Crystal record: Cs2CaI4 (I4/mmm)

The starting structure is a calculated one, made by putting other elements into a structure from the Materials Project or the Crystallography Open Database and relaxing it with the learned potential PET-OMat.

How was it computed?
We optimised the atoms and lattice with plane-wave r2SCAN in our DFT code, keeping the symmetry. We then ran the hybrid HSE06 (VASP) on the result. For comparison we relaxed it with PBEsol (our DFT code).

Computing times, on virtual CPUs of a shared AMD EPYC server
Method | k-points | One run
r2SCAN (our DFT code) | 4×4×4 | 37 s on 1 CPU
PBEsol (our DFT code) | 4×4×4 | 26 s on 1 CPU
MS2 (GPAW) | 4×4×4 | not given
TASK (VASP) | 4×4×4 | not given
HSE06 (VASP) | 3×3×3 | not given
DD-r2SCANH (VASP) | 3×3×3 | not given
HSE06+BSE (VASP) | 4×4×4 | not given
One run is the wall time to compute the 7-atom cell from scratch, at fixed geometry with those k-points, plus any analysis of its bands, orbitals and charges, which differs between methods. One run of DD-r2SCANH (VASP) leaves out the run for its permittivity. The time of a method with +BSE in its name includes its semilocal bands and screening, but not the run whose gap it borrows.

Spin-orbit coupling is left out of the properties listed below, though the crystal holds I. The formation energy's elemental references include the I2 molecule.

Where are the atoms?
The crystal is tetragonal (I4/mmm). Its primitive cell in extended XYZ format, in Å:
7
Lattice="0 -6.1297 0 -6.1297 0 0 3.0649 3.0649 -9.6495" pbc="T T T"
Ca 0 0 0
I -3.065 0 0
I 0 -3.065 0
I -3.065 -3.065 -6.524
I 0 0 -3.125
Cs -3.065 -3.065 -2.696
Cs 0 0 -6.953

What is known of its stability?
At 0 K, r2SCAN finds a vibration that is very soft or unstable.

What does the calculation predict?
Property | r2SCAN | HSE06 | PBEsol
Band gap (eV) | 4.19 | 4.78 | 3.58
Formation energy (eV/atom) | −1.968 | n/a | −1.773
Volume per atom (Å³) | 51.80 | n/a | 49.20
Bulk modulus (GPa) | n/a | n/a | 13

In r2SCAN the gap is indirect; the valence edge is mainly I p; the conduction edge is mainly Ca d. The hybrid DD-r2SCANH in the program VASP disagrees on the band gap, giving 6.27 eV. Excitons were added by the Bethe-Salpeter equation (HSE06+BSE, in VASP), on PBEsol bands moved rigidly to the gap of HSE06. In tests, such excitons' binding energies lay up to 35% above those of published calculations. The ions are held still. In a polar crystal their screening weakens the real binding, at times severalfold if it is well under 1 eV. The equation's k-mesh and limited bands can put its refractive index 5% off, or 10% near the absorption edge. HSE06's gap is often 1 to 3 eV too narrow in a wide-gap crystal, and about 1 eV in a thin film, which puts the excitons too low by as much, and an index up to 15% too high. In HSE06+BSE, the lowest direct exciton's binding energy is 0.79 eV and the mean refractive index at 589 nm is 1.99. The binding energy counts from the smallest direct gap, and that exciton is dark or weak.